Relaxed structures: Hf2Si2SeS

A uniaxial stress strained Hf2Si2SeS along [001]. Positive strain is tensile. The atoms and the rest of the lattice relaxed, so that the only stress is the imposed one.

Hf2Si2SeS (P4mm), +0.5% uniaxial strain along [001], relaxed in PBE (GPAW):
{"group": "P4mm", "cell": {"a": 3.555, "c": 8.396}, "sites": [["Hf", "1a", 0, 0, 0.2517], ["Hf", "1b", 0.5, 0.5, 0.7404], ["S", "1a", 0, 0, 0.6321], ["Se", "1b", 0.5, 0.5, 0.381], ["Si", "2c", 0, 0.5, 0.9974]]}

Hf2Si2SeS (P4mm), +1% uniaxial strain along [001], relaxed in PBE (GPAW):
{"group": "P4mm", "cell": {"a": 3.55, "c": 8.438}, "sites": [["Hf", "1a", 0, 0, 0.2505], ["Hf", "1b", 0.5, 0.5, 0.7412], ["S", "1a", 0, 0, 0.6332], ["Se", "1b", 0.5, 0.5, 0.3804], ["Si", "2c", 0, 0.5, 0.9973]]}

Hf2Si2SeS (P4mm), +1.5% uniaxial strain along [001], relaxed in PBE (GPAW):
{"group": "P4mm", "cell": {"a": 3.546, "c": 8.48}, "sites": [["Hf", "1a", 0, 0, 0.2493], ["Hf", "1b", 0.5, 0.5, 0.7421], ["S", "1a", 0, 0, 0.6344], ["Se", "1b", 0.5, 0.5, 0.3797], ["Si", "2c", 0, 0.5, 0.9972]]}

Hf2Si2SeS (P4mm), +1.5% uniaxial strain along [001], other dimensions held, relaxed in PBE (GPAW):
{"group": "P4mm", "cell": {"a": 3.556, "c": 8.48}, "sites": [["Hf", "1a", 0, 0, 0.2494], ["Hf", "1b", 0.5, 0.5, 0.7421], ["S", "1a", 0, 0, 0.6346], ["Se", "1b", 0.5, 0.5, 0.3795], ["Si", "2c", 0, 0.5, 0.9972]]}
